Relaxed structures: SmCoGe

The outermost plane of Ge on both faces of a (100) film of SmCoGe was replaced by Si, Sn or Pb. The film has 18 atoms in its cell. They relaxed, at the in-plane lattice that an earlier step gave it.

A (100) film of SmCoGe, about 11 Å thick, spin-polarized, relaxed in PBEsol:
18
Lattice="4.3161 0 0 0 6.5561 0 0 0 23.001" pbc="T T F"
Ge 1.079 5.885 6.479
Co 3.237 0.127 7.132
Sm 1.079 2.048 7.557
Sm 3.237 4.385 7.951
Co 1.079 6.126 8.919
Ge 3.237 0.763 9.312
Ge 1.079 3.982 10.069
Co 3.237 2.844 10.523
Sm 1.079 1.167 11.371
Sm 3.237 5.39 11.63
Co 1.079 3.712 12.478
Ge 3.237 2.574 12.932
Ge 1.079 5.794 13.689
Co 3.237 0.431 14.082
Sm 1.079 2.171 15.05
Sm 3.237 4.508 15.444
Co 1.079 6.429 15.869
Ge 3.237 0.671 16.522

A (100) film of SmCoGe, about 11 Å thick, with Si for the outermost Ge, spin-polarized, relaxed in PBEsol (doubtful):
18
Lattice="4.3161 0 0 0 6.5561 0 0 0 23.0444" pbc="T T F"
Si 1.079 5.915 6.621
Co 3.237 0.085 7.162
Sm 1.079 2.054 7.614
Sm 3.237 4.334 7.931
Co 1.079 6.117 8.932
Ge 3.237 0.739 9.338
Ge 1.079 3.988 10.088
Co 3.237 2.835 10.536
Sm 1.079 1.177 11.392
Sm 3.237 5.379 11.652
Co 1.079 3.721 12.509
Ge 3.237 2.568 12.956
Ge 1.079 5.817 13.706
Co 3.237 0.439 14.113
Sm 1.079 2.222 15.114
Sm 3.237 4.502 15.431
Co 1.079 6.471 15.883
Si 3.237 0.641 16.424

A (100) film of SmCoGe, about 11 Å thick, with Sn for the outermost Ge, spin-polarized, relaxed in PBEsol (doubtful):
18
Lattice="4.3161 0 0 0 6.5561 0 0 0 23.0444" pbc="T T F"
Sn 1.079 5.79 6.185
Co 3.237 0.19 7.128
Sm 1.079 2.058 7.547
Sm 3.237 4.438 8.05
Co 1.079 6.131 8.922
Ge 3.237 0.786 9.32
Ge 1.079 3.984 10.104
Co 3.237 2.851 10.549
Sm 1.079 1.144 11.383
Sm 3.237 5.412 11.661
Co 1.079 3.705 12.495
Ge 3.237 2.573 12.94
Ge 1.079 5.77 13.725
Co 3.237 0.425 14.123
Sm 1.079 2.118 14.994
Sm 3.237 4.498 15.497
Co 1.079 6.366 15.917
Sn 3.237 0.766 16.859

A (100) film of SmCoGe, about 11 Å thick, with Pb for the outermost Ge, spin-polarized, relaxed in PBEsol (doubtful):
18
Lattice="4.3161 0 0 0 6.5561 0 0 0 23.0444" pbc="T T F"
Pb 1.079 5.773 6.045
Co 3.237 0.227 7.128
Sm 1.079 2.051 7.557
Sm 3.237 4.468 8.051
Co 1.079 6.135 8.927
Ge 3.237 0.793 9.327
Ge 1.079 3.981 10.102
Co 3.237 2.856 10.55
Sm 1.079 1.143 11.387
Sm 3.237 5.413 11.657
Co 1.079 3.7 12.494
Ge 3.237 2.575 12.943
Ge 1.079 5.763 13.717
Co 3.237 0.421 14.118
Sm 1.079 2.088 14.993
Sm 3.237 4.506 15.487
Co 1.079 6.329 15.916
Pb 3.237 0.783 16.999
